Tetragonal GaVO4 from first principles

The starting structure is a calculated one, made by putting other elements into a structure from the Materials Project or the Crystallography Open Database and relaxing it with the learned potential PET-OMat.

VASP relaxed the cell in PBEsol, with PBE PAW potentials (O, V_sv, Ga_d), a 520 eV cutoff, Gaussian smearing of 0.02 eV. That geometry also served for the hybrid HSE06 (our DFT code). A copy was also relaxed with local-orbital PBEsol+U (SIESTA; U = 3 eV on V 3d) and the machine-learned potential PET-OMat-S.

Computing times, on virtual CPUs of a shared AMD EPYC server
Method | k-points | One run
PBEsol (VASP) | 7×7×7 | not given
PBEsol+U (SIESTA) | 7×7×7 | not given
r2SCAN (our DFT code) | 7×7×7 | 20 s on 1 CPU
TASK (VASP) | 7×7×7 | not given
HISS (our DFT code) | 4×4×4 | 40 s on 1 CPU
HSE06 (our DFT code) | 4×4×4 | 36 s on 1 CPU
HSE06+BSE (VASP) | 6×6×6 | not given
PET-OMat-S | n/a | under 1 s on 1 CPU
One run is the wall time to compute the 6-atom cell from scratch, at fixed geometry with those k-points, plus any analysis of its bands, orbitals and charges, which differs between methods. The time of a method with +BSE in its name includes its semilocal bands and screening, but not the run whose gap it borrows.

{"space_group": "I-4 (No. 82)", "abc_angstrom": [5.508, 5.508, 8.072], "angles": [90, 90, 90], "sites": [["O", "8g", 0.7409, 0.0801, 0.1293], ["V", "2d", 0.5, 0, 0.25], ["Ga", "2a", 0, 0, 0]]}

V has 4 O at 1.70 Å; Ga has 4 O at 1.82 Å.

Band gap (eV): PBEsol gives 3.42, HSE06 gives 5.07, PBEsol+U gives 3.27
Formation energy (eV/atom): PBEsol gives −2.185
Volume per atom (Å³): PBEsol gives 20.40, PBEsol+U gives 18.51, PET-OMat-S gives 20.89
Mean static permittivity: PBEsol gives 5.6
Bulk modulus (GPa): PBEsol gives 9, PET-OMat-S gives 13
Harmonic-mean electron mass (m_e): PBEsol gives 2.351
Mean electronic permittivity: PBEsol gives 2.86
Shear modulus (GPa): PBEsol gives 8, PET-OMat-S gives 16

In PBEsol the gap is indirect; the valence edge is mainly O p; the conduction edge is mainly V d. Excitons were added by the Bethe-Salpeter equation (HSE06+BSE, in VASP), on PBEsol bands moved rigidly to the gap of HSE06. In tests, such excitons' binding energies lay up to 35% above those of published calculations. The ions are held still. In a polar crystal their screening weakens the real binding, at times severalfold if it is well under 1 eV. The equation's k-mesh and limited bands can put its refractive index 5% off, or 10% near the absorption edge. HSE06's gap is often 1 to 3 eV too narrow in a wide-gap crystal, and about 1 eV in a thin film, which puts the excitons too low by as much, and an index up to 15% too high. In HSE06+BSE, the lowest direct exciton's binding energy is 2.63 eV, the lowest bright exciton's energy is 3.08 eV and the mean refractive index at 589 nm is 1.81. The binding energy counts from the smallest direct gap, and that exciton is dark or weak.

At 0 K, PBEsol finds a vibration that is very soft or unstable, though PBEsol in our DFT code finds no imaginary vibration at the zone centre.